Relaxed structures: Ga3Al5As4Sb4

In Ga3Al5As4Sb4, one Al atom in 10 (site 1 of 5) was replaced by Si or Ti. All runs used one cell of 32 atoms, in which the atoms and the lattice relaxed.

Ga3Al5As4Sb4 (P1), relaxed in PBEsol (VASP):
32
Lattice="0.0012 -8.3863 0.002 9.1119 -2.0979 -0.018 0.4572 2.0939 10.8692" pbc="T T T"
As 1.446 -6.29 0.331
As 1.445 -2.096 0.33
Al 5.662 -8.388 1.429
Al 5.661 -4.195 1.428
Sb 7.208 -6.291 1.665
Sb 7.207 -2.098 1.664
Ga 2.466 -6.291 2.638
Ga 2.465 -2.098 2.637
As 3.82 -8.387 3.057
As 3.819 -4.194 3.056
Al 8.061 -6.293 4.139
Al 8.06 -2.1 4.138
Sb 0.492 -6.291 4.404
Sb 0.491 -2.098 4.403
Al 4.868 -8.388 5.351
Al 4.867 -4.195 5.35
As 6.214 -6.291 5.768
As 6.213 -2.098 5.767
Al 1.337 -6.292 6.885
Al 1.336 -2.099 6.884
Sb 2.877 -4.195 7.125
Sb 2.877 -0.002 7.124
Al 7.257 -6.292 8.068
Al 7.257 -2.099 8.067
As 8.6 -8.389 8.49
As 8.599 -4.196 8.489
Ga 3.741 -4.196 9.575
Ga 3.741 -0.003 9.574
Sb 5.255 -6.292 9.831
Sb 5.254 -2.099 9.83
Ga 0.546 -6.293 10.808
Ga 0.546 -2.099 10.807

Si substituting for Al (site 1 of 5) in Ga3Al5As4Sb4 (P1), 1 in 10, relaxed in PBEsol (VASP):
32
Lattice="0.0006 -8.4015 0.0032 9.102 -2.101 -0.0145 0.4607 2.0962 10.8441" pbc="T T T"
As 1.424 -6.299 0.342
As 1.389 -2.098 0.335
Si 5.661 -8.404 1.408
Al 5.605 -4.201 1.429
Sb 7.169 -6.326 1.67
Sb 7.173 -2.078 1.666
Ga 2.494 -6.291 2.612
Ga 2.477 -2.112 2.602
As 3.857 -8.405 3.011
As 3.803 -4.198 3.08
Al 8.06 -6.332 4.156
Al 8.046 -2.077 4.151
Sb 0.479 -2.095 4.35
Sb 0.527 -6.313 4.39
Al 4.903 -8.401 5.337
Al 4.875 -4.207 5.356
As 6.213 -6.301 5.79
As 6.204 -2.105 5.773
Al 1.34 -2.105 6.846
Al 1.346 -6.305 6.874
Sb 2.885 -4.21 7.12
Sb 2.89 0.001 7.087
Al 7.286 -6.304 8.075
Al 7.263 -2.103 8.054
As 8.591 -8.409 8.475
As 8.592 -4.198 8.465
Ga 3.73 -4.186 9.578
Ga 3.707 -0.023 9.566
Sb 5.243 -6.309 9.837
Sb 5.254 -2.099 9.804
Ga 0.553 -6.284 10.769
Ga 0.548 -2.123 10.764

Si substituting for Al (site 1 of 5) in Ga3Al5As4Sb4 (P1), 1 in 10, relaxed in r2SCAN (VASP):
32
Lattice="0.0002 -8.4174 0.0032 9.1215 -2.1046 -0.0075 0.4701 2.1002 10.864" pbc="T T T"
As 1.43 -6.312 0.343
As 1.397 -2.102 0.338
Si 5.674 -8.419 1.424
Al 5.618 -4.209 1.434
Sb 7.182 -6.335 1.681
Sb 7.185 -2.084 1.675
Ga 2.497 -6.3 2.623
Ga 2.486 -2.118 2.614
As 3.873 -8.419 3.026
As 3.824 -4.207 3.088
Al 8.078 -6.339 4.168
Al 8.067 -2.085 4.161
Sb 0.518 -6.323 4.402
Sb 0.481 -2.1 4.368
Al 4.918 -8.417 5.357
Al 4.89 -4.213 5.37
As 6.232 -6.313 5.801
As 6.227 -2.109 5.784
Al 1.354 -6.317 6.883
Al 1.349 -2.108 6.864
Sb 2.893 -4.218 7.134
Sb 2.898 0.002 7.105
Al 7.306 -6.316 8.089
Al 7.283 -2.107 8.07
As 8.616 -8.424 8.485
As 8.615 -4.206 8.476
Ga 3.747 -4.198 9.596
Ga 3.725 -0.023 9.586
Sb 5.273 -2.106 9.827
Sb 5.268 -6.322 9.866
Ga 0.563 -6.296 10.784
Ga 0.556 -2.126 10.779

Ti substituting for Al (site 1 of 5) in Ga3Al5As4Sb4 (P1), 1 in 10, spin-polarized, relaxed in PBEsol (VASP):
32
Lattice="0.001 -8.3625 0.003 9.144 -2.0917 -0.0438 0.4279 2.0867 10.8771" pbc="T T T"
As 1.475 -6.272 0.315
As 1.477 -2.089 0.326
Al 5.703 -4.183 1.42
Ti 5.559 -8.366 1.505
Sb 7.247 -6.329 1.584
Sb 7.248 -2.04 1.588
Ga 2.439 -6.245 2.645
Ga 2.425 -2.119 2.659
As 3.837 -4.18 3.044
As 3.712 -8.366 3.157
Al 8.029 -6.291 4.099
Al 8.063 -2.082 4.091
Sb 0.464 -6.26 4.409
Sb 0.434 -2.109 4.407
Al 4.863 -4.178 5.343
Al 4.852 -8.371 5.391
As 6.226 -2.093 5.744
As 6.203 -6.276 5.75
Al 1.331 -6.274 6.878
Al 1.319 -2.093 6.88
Sb 2.873 -4.181 7.122
Sb 2.865 -0.003 7.158
Al 7.291 -6.276 8.023
Al 7.267 -2.094 8.042
As 8.623 -8.369 8.457
As 8.617 -4.181 8.461
Ga 3.752 -4.185 9.568
Ga 3.759 -0.002 9.593
Sb 5.319 -6.271 9.829
Sb 5.275 -2.096 9.826
Ga 0.556 -6.281 10.789
Ga 0.563 -2.088 10.785
